Relaxed structures: BaAuO2

Films of BaAuO2 with (110) faces were cut to different thicknesses. Each has the bulk's composition, and bare surfaces. Indices refer to the conventional cell of the ordered crystal (C2/m). The in-plane lattice was held at the bulk's, and all atoms relaxed.

The (110) surface of BaAuO2 (C2/m), 8.8 Å film, relaxed in r2SCAN:
12
Lattice="3.8683 0 0 -0.0123 6.273 0 0 0 21.2505" pbc="T T F"
O 1.877 5.852 6.709
Ba 3.824 0.987 7.46
Au 1.89 4.207 7.719
O 1.896 2.548 8.785
O 3.723 5.788 9.634
Au 1.909 0.157 10.625
Ba 3.837 3.293 10.625
O 0.083 0.798 11.617
O 1.91 4.038 12.465
Au 1.917 2.379 13.532
Ba 3.85 5.6 13.79
O 1.93 0.734 14.541

The (110) surface of BaAuO2 (C2/m), 8.8 Å film, relaxed in PBEsol:
12
Lattice="3.836 0 0 -0.0122 6.2189 0 0 0 21.2505" pbc="T T F"
O 1.866 5.829 6.747
Ba 3.797 0.986 7.511
Au 1.878 4.197 7.765
O 1.883 2.536 8.808
O 3.701 5.731 9.642
Au 1.893 0.155 10.625
Ba 3.805 3.265 10.625
O 0.073 0.798 11.609
O 1.892 3.994 12.443
Au 1.896 2.333 13.486
Ba 3.814 5.544 13.739
O 1.909 0.701 14.504

The (110) surface of BaAuO2 (C2/m), 14.7 Å film, relaxed in r2SCAN:
20
Lattice="3.8683 0 0 -0.0123 6.273 0 0 0 27.1494" pbc="T T F"
O 1.974 5.734 6.686
Ba 0.05 0.769 7.589
Au 1.966 4.06 7.639
O 1.966 2.4 8.692
O -0.003 5.969 10.1
Ba 0.041 3.269 10.509
Au 2.132 0.289 10.851
O 0.888 1.293 12.156
O 1.937 3.908 12.345
Au 1.897 2.3 13.575
Ba 3.825 5.436 13.575
O 1.857 0.691 14.805
O 2.906 3.307 14.994
Au 1.662 4.31 16.298
Ba 3.753 1.33 16.64
O 3.785 4.904 17.049
O 1.828 2.2 18.458
Au 1.828 0.54 19.51
Ba 3.744 3.831 19.561
O 1.808 5.139 20.463

The (110) surface of BaAuO2 (C2/m), 14.7 Å film, relaxed in PBEsol:
20
Lattice="3.836 0 0 -0.0122 6.2189 0 0 0 27.1494" pbc="T T F"
O 1.948 5.679 6.742
Ba 0.042 0.733 7.676
Au 1.942 4.011 7.685
O 1.944 2.36 8.727
O 0.001 5.879 10.12
Ba 0.037 3.235 10.54
Au 2.131 0.281 10.885
O 0.874 1.277 12.161
O 1.92 3.879 12.348
Au 1.881 2.28 13.575
Ba 3.793 5.389 13.575
O 1.842 0.68 14.801
O 2.888 3.282 14.988
Au 1.631 4.278 16.264
Ba 3.726 1.325 16.61
O 3.749 4.9 17.029
O 1.819 2.199 18.422
Au 1.82 0.549 19.464
Ba 3.72 3.827 19.474
O 1.802 5.1 20.408

The (110) surface of BaAuO2 (C2/m), 20.6 Å film, relaxed in r2SCAN:
28
Lattice="3.8683 0 0 -0.0123 6.273 0 0 0 33.0483" pbc="T T F"
O 2.007 5.728 6.67
Ba 0.082 0.767 7.552
Au 1.995 4.054 7.628
O 1.989 2.388 8.684
O 0.048 5.98 10.104
Ba 0.061 3.263 10.466
Au 2.164 0.283 10.829
O 0.925 1.3 12.129
O 1.941 3.926 12.318
Ba 0.02 5.384 13.549
Au 1.874 2.332 13.568
O 1.895 0.682 14.729
O 2.789 3.4 15.048
Ba 3.825 1.307 16.524
Au 1.885 4.443 16.524
O 0.981 5.486 18
O 1.886 1.931 18.32
Au 1.908 0.281 19.481
Ba 3.75 3.502 19.5
O 1.828 4.96 20.731
O 2.856 1.313 20.919
Au 1.618 2.33 22.219
Ba 3.708 5.623 22.583
O 3.722 2.906 22.945
O 1.793 0.225 24.364
Au 1.775 4.832 25.42
Ba 3.699 1.846 25.496
O 1.762 3.158 26.379

The (110) surface of BaAuO2 (C2/m), 20.6 Å film, relaxed in PBEsol:
28
Lattice="3.836 0 0 -0.0122 6.2189 0 0 0 33.0483" pbc="T T F"
O 1.965 5.663 6.749
Ba 0.058 0.715 7.68
Au 1.956 3.996 7.697
O 1.953 2.343 8.743
O 0.031 5.872 10.144
Ba 0.048 3.225 10.525
Au 2.166 0.283 10.908
O 0.903 1.285 12.169
O 1.917 3.893 12.359
Au 1.853 2.31 13.603
Ba 0.017 5.343 13.566
O 1.877 0.665 14.757
O 2.784 3.371 15.07
Ba 3.793 1.295 16.524
Au 1.869 4.405 16.524
O 0.954 5.438 17.979
O 1.873 1.925 18.291
Au 1.897 0.28 19.445
Ba 3.721 3.466 19.483
O 1.82 4.916 20.689
O 2.847 1.306 20.879
Au 1.584 2.308 22.14
Ba 3.689 5.584 22.523
O 3.707 2.937 22.904
O 1.797 0.248 24.306
Ba 3.692 1.875 25.369
Au 1.782 4.813 25.351
O 1.773 3.146 26.299
